Tetragonal ZrNbGe2Sb2 from first principles

The starting structure is a calculated one from the Open Quantum Materials Database.

Method
The geometry is from r2SCAN (our DFT code, 500 eV cutoff) under symmetry constraints. Values from the hybrid HSE06 (our DFT code) follow a separate relaxation.

Computing times, on virtual CPUs of a shared AMD EPYC server
Method | k-points | One run
r2SCAN (our DFT code) | 10×10×4 | 68 s on 1 CPU
rSCAN (GPAW) | 10×10×4 | not given
HSE06 (our DFT code) | 8×8×3 | 1.8 min on 2 CPUs
HISS (our DFT code) | 8×8×3 | 2.2 min on 2 CPUs
PBEsol+DMFT (w2dynamics) | 10×10×4 | not given
One run is the wall time to compute the 6-atom cell from scratch, at fixed geometry with those k-points, plus any analysis of its bands, orbitals and charges, which differs between methods. DMFT's k-points and times are for primitive cells, which can have fewer atoms, and one run covers its bands and all the iterations of its loop.

The plasma energy is the unscreened one, from the bands' slopes on the Fermi surface, which was sampled on a fine grid of its own, and not on the k-mesh. It is not the plasmon's energy, which is shifted by transitions between bands. Among metals that have been measured, Drude fits to optical data mostly come within 10% of such values for simple and noble metals. They are up to about 40% lower for transition metals and their compounds, and lower still for strongly correlated ones. The mean over directions is a root mean square, and can be far from the value in any one direction: here the values in the basal plane and along c differ by a factor of up to 2.2. The resistivity is only the part that phonons cause in a perfect, ordered crystal, by the Boltzmann equation with harmonic phonons and no thermal expansion. In tests, half of 74 compounds measured 1.1 to 2 times r2SCAN's value, or 1.2 to 2.1 times PBEsol's, in part from their defects. A quarter measured more, carbides often several times as much, and a few about a third less than was computed. The mean over directions is the inverse of the mean conductivity, and is near a polycrystal's value. HSE06 tends to make a metal's bands too wide and its moments too large, so a GGA is often nearer to measurement.

Structure
{"space_group": "P4mm (No. 99)", "abc_angstrom": [3.773, 3.773, 8.483], "angles": [90, 90, 90], "sites": [["Ge", "2c", 0, 0.5, 0.2548], ["Zr", "1a", 0, 0, 0.0001], ["Nb", "1b", 0.5, 0.5, 0.4947], ["Sb", "1a", 0, 0, 0.6311], ["Sb", "1b", 0.5, 0.5, 0.8533]]}

Properties
Property | r2SCAN | HSE06
Formation energy (eV/atom) | −0.512 | −0.568
Volume per atom (Å³) | 20.13 | 19.79
Resistivity from phonons at 300 K (mean over directions), in μΩ cm | 29.9 | n/a
Drude plasma energy (mean over directions), in eV | 3.15 | n/a

It has no band gap in r2SCAN, and the states at the Fermi level are mainly Nb d and Zr d. It has none in HSE06 or HISS either. Dynamical mean-field theory (PBEsol+DMFT in w2dynamics; U = 3 eV and J = 0.48 eV on Nb d; a static U of 2 eV on Sb p) describes the paramagnet at 600 K. Such results depend on U and J, and some true Mott insulators stay metals. The paramagnet is a Fermi liquid. It has a mass enhancement of 1.0 and no large unscreened d moment.

Stability
At 0 K, r2SCAN finds no imaginary vibration in a supercell of 192 atoms.